Relaxed structures: CsMnP

In CsMnP, the spins of the Mn atoms were started parallel, alternating in sign from one plane of Mn to the next, or absent. The atoms, the lattice and the sizes of the moments relaxed in each state.

CsMnP (P4/nmm), spins ferromagnetic, relaxed in PBEsol (Quantum ESPRESSO):
{"group": "P4/nmm", "origin": 2, "cell": {"a": 3.801, "c": 12.133}, "sites": [["Cs", "2c", 0.25, 0.25, 0.7249], ["Mn", "2a", 0.25, 0.75, 0], ["P", "2c", 0.25, 0.25, 0.1]]}

CsMnP (P4/nmm), spins alternating (001) planes, relaxed in PBEsol (Quantum ESPRESSO):
{"group": "P4/nmm", "origin": 2, "cell": {"a": 3.807, "c": 12.123}, "sites": [["Cs", "2c", 0.25, 0.25, 0.7252], ["Mn", "2a", 0.25, 0.75, 0], ["P", "2c", 0.25, 0.25, 0.0993]]}

CsMnP (P4/nmm), spins alternating (100) planes, relaxed in PBEsol (Quantum ESPRESSO):
{"group": "P4/nmm", "origin": 2, "cell": {"a": 3.919, "c": 12.251}, "sites": [["Cs", "2c", 0.25, 0.25, 0.2684], ["Mn", "2a", 0.25, 0.75, 0], ["P", "2c", 0.25, 0.25, 0.898]]}

CsMnP (started in P4/nmm), spins alternating (110) planes, relaxed in PBEsol (Quantum ESPRESSO):
{"group": "Cmme", "cell": {"a": 5.563, "b": 5.599, "c": 11.864}, "sites": [["Cs", "4g", 0, 0.25, 0.7312], ["Mn", "4a", 0.25, 0, 0], ["P", "4g", 0, 0.25, 0.091]]}

CsMnP (P4/nmm), no spin, relaxed in PBEsol (Quantum ESPRESSO):
{"group": "P4/nmm", "origin": 2, "cell": {"a": 3.891, "c": 11.878}, "sites": [["Cs", "2c", 0.25, 0.25, 0.7329], ["Mn", "2a", 0.25, 0.75, 0], ["P", "2c", 0.25, 0.25, 0.0878]]}
